Relaxed structures: Na3ScCl6

In Na3ScCl6, one Sc atom in 4 was replaced by Ti, Zr or In. All runs used one cell of 40 atoms, in which the atoms and the lattice relaxed.

Ti substituting for Sc in Na3ScCl6 (P21/c), 1 in 4, spin-polarized, relaxed in PBE:
40
Lattice="6.7822 -7.1982 0.0083 6.7669 7.1838 -0.0093 -0.0184 -0.0123 10.0439" pbc="T T T"
Na 3.391 -3.599 0.004
Sc 0 0 0
Sc 6.775 -0.007 -0.001
Na 3.383 3.592 -0.005
Cl 4.743 -1.297 0.643
Cl 11.515 -1.295 0.637
Cl 5.645 -5.089 0.767
Cl 5.646 2.098 0.771
Cl 0.908 -0.398 2.316
Cl 7.685 -0.412 2.316
Na 3.58 0.562 2.456
Na 10.376 0.565 2.479
Na 6.552 -3.05 2.605
Na 6.588 4.157 2.602
Cl 9.243 -4.01 2.714
Cl 9.268 3.185 2.764
Cl 4.495 -1.552 4.29
Cl 11.302 -1.517 4.257
Cl 5.384 -4.879 4.424
Cl 5.395 2.277 4.383
Ti 3.382 -3.605 5.026
Na -0.009 -0.006 5.022
Na 6.765 -0.013 5.021
Sc 3.374 3.586 5.017
Cl 8.147 4.852 5.619
Cl 8.136 -2.303 5.66
Cl 2.228 1.49 5.786
Cl 9.036 1.526 5.753
Cl 4.263 -3.212 7.279
Cl 4.288 3.983 7.329
Na 6.943 -4.184 7.44
Na 6.979 3.023 7.438
Na 3.155 -0.592 7.564
Na 9.951 -0.589 7.587
Cl 5.846 0.386 7.727
Cl 12.623 0.371 7.726
Cl 7.885 -2.124 9.271
Cl 7.886 5.063 9.275
Cl 2.015 1.268 9.406
Cl 8.788 1.27 9.4

Zr substituting for Sc in Na3ScCl6 (P21/c), 1 in 4, spin-polarized, relaxed in PBE:
40
Lattice="6.8076 -7.2172 -0.0392 6.8093 7.2189 0.0133 -0.0368 0.0367 10.0934" pbc="T T T"
Na 3.404 -3.609 -0.02
Sc 0 0 0
Sc 6.808 0.001 -0.013
Na 3.405 3.609 0.007
Cl 4.772 -1.295 0.618
Cl 11.586 -1.31 0.582
Cl 5.646 -5.128 0.743
Cl 5.67 2.105 0.767
Cl 0.905 -0.413 2.315
Cl 7.714 -0.411 2.302
Na 10.403 0.533 2.376
Na 3.577 0.596 2.407
Na 6.624 -3.054 2.528
Na 6.583 4.195 2.631
Cl 9.296 -4.006 2.69
Cl 9.265 3.157 2.696
Cl 11.33 -1.484 4.232
Cl 4.52 -1.441 4.248
Cl 5.504 -4.868 4.376
Cl 5.421 2.334 4.424
Zr 3.385 -3.59 5.027
Na -0.018 0.018 5.047
Na 6.79 0.019 5.034
Sc 3.386 3.628 5.053
Cl 8.159 -2.295 5.643
Cl 8.076 4.906 5.691
Cl 2.25 1.523 5.836
Cl 9.061 1.479 5.819
Na 6.997 -4.156 7.437
Cl 4.315 -3.118 7.371
Cl 4.284 4.045 7.378
Na 6.956 3.092 7.539
Na 10.003 -0.557 7.661
Na 3.177 -0.495 7.692
Cl 5.866 0.449 7.766
Cl 12.676 0.451 7.752
Cl 7.91 -2.066 9.3
Cl 7.934 5.167 9.325
Cl 8.808 1.333 9.449
Cl 1.994 1.349 9.485

In substituting for Sc in Na3ScCl6 (P21/c), 1 in 4, relaxed in PBE:
40
Lattice="6.7907 -7.2108 -0.0035 6.8035 7.2228 -0.0033 -0.0228 0.0002 10.0963" pbc="T T T"
Na 3.395 -3.605 -0.002
Sc 0 0 0
Sc 6.797 0.006 -0.003
Na 3.402 3.611 -0.002
Cl 4.761 -1.289 0.607
Cl 11.553 -1.278 0.612
Cl 5.654 -5.103 0.748
Cl 5.652 2.108 0.768
Cl 0.892 -0.402 2.324
Cl 7.696 -0.407 2.314
Na 3.574 0.578 2.42
Na 10.382 0.565 2.44
Na 6.591 -3.025 2.559
Na 6.567 4.186 2.589
Cl 9.269 -4.004 2.724
Cl 9.231 3.175 2.7
Cl 4.534 -1.464 4.231
Cl 11.329 -1.502 4.259
Cl 5.452 -4.901 4.368
Cl 5.412 2.311 4.409
In 3.384 -3.605 5.046
Na -0.011 0 5.048
Na 6.786 0.006 5.045
Sc 3.39 3.611 5.047
Cl 8.16 -2.299 5.68
Cl 8.12 4.914 5.722
Cl 2.243 1.514 5.83
Cl 9.038 1.476 5.858
Cl 4.341 -3.163 7.39
Cl 4.302 4.016 7.365
Na 7.005 -4.174 7.5
Na 6.981 3.037 7.53
Na 3.189 -0.552 7.649
Na 9.997 -0.565 7.669
Cl 5.876 0.419 7.776
Cl 12.679 0.414 7.765
Cl 7.92 -2.096 9.321
Cl 7.917 5.115 9.342
Cl 2.018 1.29 9.478
Cl 8.81 1.302 9.482
